Crystal record: Y2InGa2N5 (I4mm)

This crystal was modelled from Sc2InGa2N5 (I4mm; itself made from ScN by substitution) by replacing Sc by Y.

Method
r2SCAN: meta-GGA DFT (VASP), gave the structure
HSE06: hybrid DFT (VASP), at the r2SCAN geometry
PBEsol: plane-wave DFT (VASP), relaxed for itself

Computing times, on virtual CPUs of a shared Intel Xeon server
Method | k-points | One run
r2SCAN (VASP) | 8×8×8 | 4.1 min on 2 CPUs
PBEsol (VASP) | 8×8×8 | 2.3 min on 2 CPUs
r2SCAN+rVV10 (VASP) | 8×8×8 | 5.6 min on 2 CPUs
HSE06 (VASP) | 4×4×4 | 12 min on 16 CPUs
One run is the wall time to compute the 10-atom cell from scratch, at fixed geometry with those k-points, plus any analysis of its bands, orbitals and charges, which differs between methods.

A machine-learned potential finds that this structure, once disturbed, distorts and gains at least 130 meV per atom. Optical values are for the mean permittivity over polarisations, from direct transitions, broadened by 0.1 eV or more, and lack excitons, local fields and phonons. They have a k-mesh of their own (12×12×12), which can leave them a few per cent off. The onset of absorption is not the band gap. In tests on known crystals, it was typically 23% too low in PBEsol and 8% too low in r2SCAN.

Structure
data_Y2InGa2N5
_symmetry_space_group_name_H-M 'I4mm'
_symmetry_Int_Tables_number 107
_cell_length_a 3.363
_cell_length_b 3.363
_cell_length_c 22.075
_cell_angle_alpha 90
_cell_angle_beta 90
_cell_angle_gamma 90
loop_
_atom_site_label
_atom_site_fract_x
_atom_site_fract_y
_atom_site_fract_z
N1 0 0 0.0937
N2 0 0 0.6877
N3 0 0 0.2981
N4 0 0 0.9088
N5 0 0 0.5103
Y1 0 0 0.796
Y2 0 0 0.411
Ga1 0 0 0.0064
Ga2 0 0 0.5968
In1 0 0 0.1912

Properties
Band gap (eV): r2SCAN gives 0.84, HSE06 gives 1.38, PBEsol gives 0.33
Formation energy (eV/atom): r2SCAN gives −0.799, PBEsol gives −0.730
Volume per atom (Å³): r2SCAN gives 12.48, PBEsol gives 12.29
Onset of strong absorption (10 per μm), in eV: r2SCAN gives 2.84, PBEsol gives 2.37

In r2SCAN the gap is indirect; the valence edge is mainly N p; the conduction edge is mainly Y d.

Stability
At 0 K, the machine-learned potential PET-OMAD-S finds it unstable, with imaginary vibration at the zone centre (down to 284i cm⁻¹).